Relaxed structures: Hf2ZrS6

In a sheet of Hf2ZrS6, a fraction x of the S atoms was replaced by Se. Every composition used one cell of 18 atoms with 12 of these sites, and the atoms and the in-plane lattice relaxed.

A sheet of Hf2ZrSeS5, relaxed in PBEsol (VASP):
18
Lattice="1.816 9.4028 0 -7.259 -0.001 0 0 0 15.9282" pbc="T T F"
Se -1.813 7.306 6.323
S -5.455 1.076 6.533
S -1.804 1.08 6.534
S -3.63 4.167 6.536
S 0.001 4.151 6.545
S -5.444 7.287 6.517
Zr -5.444 9.389 7.945
Zr -3.628 0.013 7.983
Hf -5.432 3.142 7.969
Hf -1.827 3.149 7.97
Hf -3.64 6.259 7.96
Hf 0.013 6.253 7.958
S -3.628 2.114 9.411
S -5.442 5.235 9.392
S -1.814 5.252 9.384
S -3.617 8.326 9.395
S -0.01 8.323 9.394
Se -0.001 2.096 9.605

A sheet of Hf4Zr2Se7S5, relaxed in PBEsol (VASP):
18
Lattice="1.8416 9.5228 0 -7.353 -0.0026 0 0 0 15.9949" pbc="T T F"
Se -1.824 1.078 6.378
Se -3.694 4.234 6.377
Se -1.829 7.411 6.391
S -5.528 1.071 6.585
S 0.02 4.223 6.585
S -5.522 7.368 6.594
Zr -3.683 0.024 8.006
Hf -5.517 3.155 7.981
Hf -1.835 3.202 7.991
Hf -3.675 6.34 7.983
Hf 0.004 6.319 7.98
Zr -5.505 9.51 7.965
S -3.655 2.168 9.386
S -1.847 5.298 9.378
Se -0.019 2.127 9.592
Se -5.503 5.274 9.591
Se -3.659 8.435 9.597
Se -0.008 8.444 9.595

A sheet of Hf4Zr2Se11S, relaxed in PBEsol (VASP):
18
Lattice="1.8611 9.6221 0 -7.4377 -0.0013 0 0 0 16.0483" pbc="T T F"
Se -5.577 1.105 6.426
Se -1.862 1.103 6.43
Se -0.002 4.265 6.448
Se -5.57 7.453 6.434
Se -1.867 7.45 6.433
S -3.717 4.266 6.649
Zr -7.436 0.004 8.006
Hf -5.561 3.218 8.017
Hf -1.875 3.222 8.021
Hf -3.72 6.39 8.006
Hf 0.002 6.406 8.011
Zr -1.858 9.619 8.004
Se -3.721 2.141 9.602
Se 0.004 2.161 9.591
Se -5.588 5.357 9.594
Se -1.848 5.357 9.595
Se -3.717 8.529 9.586
Se 0.003 8.542 9.582

A sheet of Hf2ZrSe6, relaxed in PBEsol (VASP):
18
Lattice="1.8669 9.6489 0 -7.4598 -0.0015 0 0 0 16.0616" pbc="T T F"
Se -5.595 1.09 6.454
Se -1.865 1.091 6.454
Se -3.729 4.282 6.467
Se 0.001 4.283 6.467
Se -5.594 7.482 6.458
Se -1.864 7.482 6.458
Zr -3.73 -0.001 8.031
Zr 0 0 8.031
Hf -5.593 3.219 8.034
Hf -1.864 3.22 8.034
Hf -3.729 6.428 8.028
Hf 0.001 6.428 8.028
Se -3.729 2.165 9.604
Se 0.001 2.166 9.604
Se -5.594 5.365 9.595
Se -1.864 5.366 9.595
Se -3.727 8.557 9.607
Se 0.002 8.557 9.607
